Relaxed structures: Cr

Films of Cr with (311) faces were cut to different thicknesses. Each has the bulk's composition, and bare surfaces. The in-plane lattice was held at the bulk's, and all atoms relaxed.

The (311) surface of Cr (Im-3m), 3.8 Å film, spin-polarized, relaxed in r2SCAN (doubtful):
9
Lattice="6.9282 0 0 -1.1547 3.8297 0 0 0 16.3933" pbc="T T F"
Cr 1.712 2.605 6.411
Cr 4.529 3.454 6.449
Cr 3.634 1.096 7.37
Cr 6.308 1.902 7.459
Cr 1.155 0.348 8.197
Cr 1.775 2.624 8.934
Cr 4.448 3.43 9.023
Cr 3.554 1.072 9.944
Cr -0.557 1.921 9.982

The (311) surface of Cr (Im-3m), 6.4 Å film, relaxed in r2SCAN:
15
Lattice="6.9282 0 0 -1.1547 3.8297 0 0 0 18.9383" pbc="T T F"
Cr 3.79 3.232 6.721
Cr 1.203 2.452 7.042
Cr 5.713 1.723 7.396
Cr 3.537 1.067 7.739
Cr 1.15 0.347 8.106
Cr 4.634 3.486 8.663
Cr 2.256 2.769 8.95
Cr 0 2.089 9.469
Cr 4.672 1.409 9.989
Cr 2.294 0.692 10.275
Cr 0.005 0.002 10.833
Cr 3.391 3.111 11.199
Cr 1.215 2.455 11.543
Cr 5.725 1.726 11.897
Cr 3.138 0.946 12.217

The (311) surface of Cr (Im-3m), 6.4 Å film, relaxed in r2SCAN+rVV10:
15
Lattice="6.9122 0 0 -1.152 3.8209 0 0 0 18.9383" pbc="T T F"
Cr 3.78 3.224 6.722
Cr 1.199 2.446 7.04
Cr 5.702 1.719 7.397
Cr 3.527 1.063 7.742
Cr 1.146 0.345 8.108
Cr 4.623 3.478 8.666
Cr 2.252 2.763 8.953
Cr 0 2.084 9.469
Cr 4.66 1.405 9.985
Cr 2.29 0.69 10.272
Cr 0.006 0.002 10.83
Cr 3.385 3.105 11.196
Cr 1.21 2.449 11.542
Cr 5.714 1.723 11.898
Cr 3.132 0.944 12.216

The (311) surface of Cr (Im-3m), 8.9 Å film, relaxed in r2SCAN:
21
Lattice="6.9282 0 0 -1.1547 3.8297 0 0 0 21.4832" pbc="T T F"
Cr 3.662 3.193 6.692
Cr 1.211 2.454 7.069
Cr 5.783 1.743 7.4
Cr 3.541 1.068 7.756
Cr 1.181 0.356 8.135
Cr 4.615 3.48 8.595
Cr 2.25 2.767 9.001
Cr -0.044 2.076 9.443
Cr 4.59 1.384 9.902
Cr 2.286 0.689 10.299
Cr 0 0 10.742
Cr 3.488 3.14 11.184
Cr 1.184 2.446 11.581
Cr 5.818 1.754 12.041
Cr 3.523 1.062 12.483
Cr 1.158 0.349 12.888
Cr 4.593 3.474 13.348
Cr 2.233 2.762 13.727
Cr -0.009 2.086 14.083
Cr 4.563 1.376 14.414
Cr 2.112 0.637 14.791

The (311) surface of Cr (Im-3m), 8.9 Å film, relaxed in PBEsol:
21
Lattice="6.8918 0 0 -1.1486 3.8096 0 0 0 21.4832" pbc="T T F"
Cr 3.601 3.164 6.712
Cr 1.217 2.445 7.088
Cr 5.787 1.745 7.426
Cr 3.517 1.06 7.766
Cr 1.172 0.353 8.151
Cr 4.587 3.461 8.607
Cr 2.245 2.755 9.023
Cr -0.043 2.065 9.447
Cr 4.567 1.377 9.903
Cr 2.274 0.686 10.302
Cr 0 0 10.742
Cr 3.469 3.124 11.181
Cr 1.176 2.433 11.58
Cr 5.786 1.745 12.036
Cr 3.499 1.055 12.461
Cr 1.156 0.348 12.876
Cr 4.571 3.456 13.332
Cr 2.227 2.749 13.717
Cr -0.044 2.065 14.058
Cr 4.527 1.365 14.396
Cr 2.142 0.646 14.772

The (311) surface of Cr (Im-3m), 8.9 Å film, relaxed in r2SCAN+rVV10:
21
Lattice="6.9122 0 0 -1.152 3.8209 0 0 0 21.4832" pbc="T T F"
Cr 3.656 3.186 6.696
Cr 1.205 2.447 7.069
Cr 5.767 1.739 7.403
Cr 3.53 1.064 7.76
Cr 1.176 0.354 8.138
Cr 4.604 3.472 8.602
Cr 2.246 2.761 9.004
Cr -0.042 2.071 9.446
Cr 4.58 1.381 9.904
Cr 2.282 0.688 10.3
Cr 0 0 10.742
Cr 3.478 3.133 11.183
Cr 1.18 2.44 11.579
Cr 5.802 1.75 12.037
Cr 3.514 1.06 12.479
Cr 1.156 0.349 12.881
Cr 4.585 3.466 13.345
Cr 2.23 2.757 13.723
Cr -0.007 2.082 14.08
Cr 4.555 1.373 14.414
Cr 2.104 0.635 14.787

The (311) surface of Cr (Im-3m), 11.5 Å film, relaxed in r2SCAN:
27
Lattice="6.9282 0 0 -1.1547 3.8297 0 0 0 24.0282" pbc="T T F"
Cr 3.708 3.207 6.694
Cr 1.202 2.451 7.058
Cr 5.746 1.732 7.38
Cr 3.54 1.067 7.74
Cr 1.176 0.354 8.122
Cr 4.626 3.484 8.599
Cr 2.249 2.767 8.981
Cr -0.03 2.08 9.459
Cr 4.6 1.387 9.903
Cr 2.3 0.694 10.296
Cr 0.011 0.003 10.751
Cr 3.466 3.134 11.177
Cr 1.169 2.441 11.582
Cr 5.773 1.741 12.014
Cr 3.45 1.04 12.447
Cr 1.152 0.347 12.851
Cr 4.607 3.478 13.278
Cr 2.318 2.788 13.732
Cr 0.019 2.095 14.125
Cr 4.649 1.402 14.569
Cr 2.37 0.715 15.047
Cr 5.767 3.828 15.43
Cr 3.443 3.127 15.906
Cr 1.079 2.414 16.288
Cr 5.801 1.749 16.648
Cr 3.417 1.03 16.97
Cr 0.911 0.275 17.334

The (311) surface of Cr (Im-3m), 11.5 Å film, relaxed in PBEsol:
27
Lattice="6.8918 0 0 -1.1486 3.8096 0 0 0 24.0282" pbc="T T F"
Cr 3.678 3.187 6.724
Cr 1.203 2.441 7.082
Cr 5.748 1.733 7.409
Cr 3.52 1.061 7.759
Cr 1.17 0.353 8.139
Cr 4.601 3.465 8.621
Cr 2.244 2.754 9.004
Cr -0.028 2.069 9.469
Cr 4.575 1.379 9.911
Cr 2.286 0.689 10.304
Cr 0.009 0.003 10.757
Cr 3.446 3.117 11.182
Cr 1.16 2.428 11.586
Cr 5.743 1.732 12.014
Cr 3.435 1.036 12.443
Cr 1.149 0.346 12.846
Cr 4.585 3.46 13.272
Cr 2.308 2.774 13.724
Cr 0.02 2.084 14.117
Cr 4.623 1.394 14.559
Cr 2.351 0.709 15.024
Cr 5.737 3.808 15.407
Cr 3.424 3.11 15.889
Cr 1.074 2.402 16.27
Cr 5.738 1.73 16.619
Cr 3.392 1.023 16.946
Cr 0.917 0.276 17.304

The (311) surface of Cr (Im-3m), 11.5 Å film, relaxed in r2SCAN+rVV10:
27
Lattice="6.9122 0 0 -1.152 3.8209 0 0 0 24.0282" pbc="T T F"
Cr 3.699 3.199 6.7
Cr 1.197 2.445 7.062
Cr 5.735 1.729 7.385
Cr 3.529 1.064 7.747
Cr 1.171 0.353 8.129
Cr 4.614 3.475 8.607
Cr 2.244 2.761 8.988
Cr -0.029 2.075 9.464
Cr 4.59 1.384 9.907
Cr 2.295 0.692 10.3
Cr 0.011 0.003 10.752
Cr 3.458 3.127 11.179
Cr 1.165 2.435 11.583
Cr 5.76 1.737 12.014
Cr 3.443 1.038 12.445
Cr 1.15 0.347 12.85
Cr 4.597 3.47 13.276
Cr 2.313 2.781 13.728
Cr 0.019 2.09 14.121
Cr 4.638 1.398 14.564
Cr 2.364 0.713 15.04
Cr 5.755 3.819 15.421
Cr 3.437 3.121 15.9
Cr 1.079 2.409 16.281
Cr 5.785 1.744 16.643
Cr 3.411 1.028 16.967
Cr 0.91 0.274 17.328
